Relaxed structures: Cu3PSSe3

In Cu3PSSe3, every Cu atom was replaced by Li or Au. Each began in the structure of Cu3PSSe3, and the atoms and the lattice relaxed within its symmetry.

Cu3PSSe3 (Cm), relaxed in PBEsol (VASP):
{"group": "Cm", "cell": {"a": 7.575, "b": 7.647, "c": 6.486, "beta": 125.13}, "sites": [["Cu", "2a", 0.4987, 0.5, 0.0022], ["Cu", "4b", 0.4784, 0.235, 0.4755], ["P", "2a", 0.477, 0, 0.993], ["S", "2a", 0.3654, 0, 0.2282], ["Se", "2a", 0.3478, 0.5, 0.2453], ["Se", "4b", 0.36, 0.2425, 0.7427]]}

Cu3PSSe3 (Cm), relaxed in MN15 (VASP):
{"group": "Cm", "cell": {"a": 7.711, "b": 7.774, "c": 6.528, "beta": 125.74}, "sites": [["Cu", "2a", 0.4919, 0.5, 0.0023], ["Cu", "4b", 0.481, 0.233, 0.4759], ["P", "2a", 0.4779, 0, 0.9929], ["S", "2a", 0.3698, 0, 0.2145], ["Se", "2a", 0.3325, 0.5, 0.2423], ["Se", "4b", 0.3658, 0.2315, 0.7507]]}

Cu3PSSe3 (Cm), relaxed in HSE06 (VASP):
{"group": "Cm", "cell": {"a": 7.699, "b": 7.761, "c": 6.545, "beta": 125.42}, "sites": [["Cu", "2a", 0.4969, 0.5, 0], ["Cu", "4b", 0.4787, 0.2356, 0.4764], ["P", "2a", 0.4784, 0, 0.9936], ["S", "2a", 0.3712, 0, 0.2219], ["Se", "2a", 0.3366, 0.5, 0.2397], ["Se", "4b", 0.3626, 0.2342, 0.7485]]}

Li3PSSe3 (Cm), relaxed in PBEsol (VASP):
{"group": "Cm", "cell": {"a": 8.245, "b": 8.295, "c": 6.465, "beta": 128.7}, "sites": [["Li", "2a", 0.4916, 0.5, 0.0032], ["Li", "4b", 0.4839, 0.2361, 0.475], ["P", "2a", 0.4768, 0, 0.993], ["S", "2a", 0.3777, 0, 0.2157], ["Se", "2a", 0.3227, 0.5, 0.2585], ["Se", "4b", 0.3645, 0.2195, 0.7423]]}

Au3PSSe3 (Cm), unstable to distortion according to a learned potential, relaxed in PBEsol (VASP):
{"group": "Cm", "cell": {"a": 8.805, "b": 7.908, "c": 6.745, "beta": 129.91}, "sites": [["Au", "2a", 0.1565, 0, 0.0641], ["Au", "4b", 0.4628, 0.215, 0.51], ["P", "2a", 0.0167, 0.5, 0.9869], ["S", "2a", 0.16, 0.5, 0.8377], ["Se", "2a", 0.1749, 0, 0.709], ["Se", "4b", 0.1004, 0.2647, 0.2386]]}

Au3PSSe3 (Cm), unstable to distortion according to a learned potential, relaxed in r2SCAN (VASP):
{"group": "Cm", "cell": {"a": 8.99, "b": 7.794, "c": 7.03, "beta": 129.29}, "sites": [["Au", "2a", 0.1124, 0, 0.9669], ["Au", "4b", 0.4215, 0.2843, 0.4697], ["P", "2a", 0.0337, 0.5, 0.0081], ["S", "2a", 0.3189, 0.5, 0.1609], ["Se", "2a", 0.4733, 0, 0.2779], ["Se", "4b", 0.3791, 0.237, 0.7759]]}

Au3PSSe3 (Cm), unstable to distortion according to a learned potential, relaxed in MN15 (VASP):
{"group": "Cm", "cell": {"a": 9.022, "b": 7.735, "c": 6.957, "beta": 130.26}, "sites": [["Au", "2a", 0.1458, 0, 0.0231], ["Au", "4b", 0.4481, 0.2106, 0.528], ["P", "2a", 0.027, 0.5, 0.996], ["S", "2a", 0.165, 0.5, 0.854], ["Se", "2a", 0.2038, 0, 0.7146], ["Se", "4b", 0.0983, 0.2651, 0.2256]]}

Au3PSSe3 (Cm), unstable to distortion according to a learned potential, relaxed in HSE06 (VASP) (doubtful: it relaxed to a cell whose proportions differ from the given one's by over 8%):
{"group": "Cm", "cell": {"a": 9.093, "b": 7.751, "c": 7.04, "beta": 128.2}, "sites": [["Au", "2a", 0.12, 0, 0.9748], ["Au", "4b", 0.4133, 0.2825, 0.4621], ["P", "2a", 0.0326, 0.5, 0.0059], ["S", "2a", 0.3109, 0.5, 0.158], ["Se", "2a", 0.4732, 0, 0.2735], ["Se", "4b", 0.3882, 0.2387, 0.7843]]}
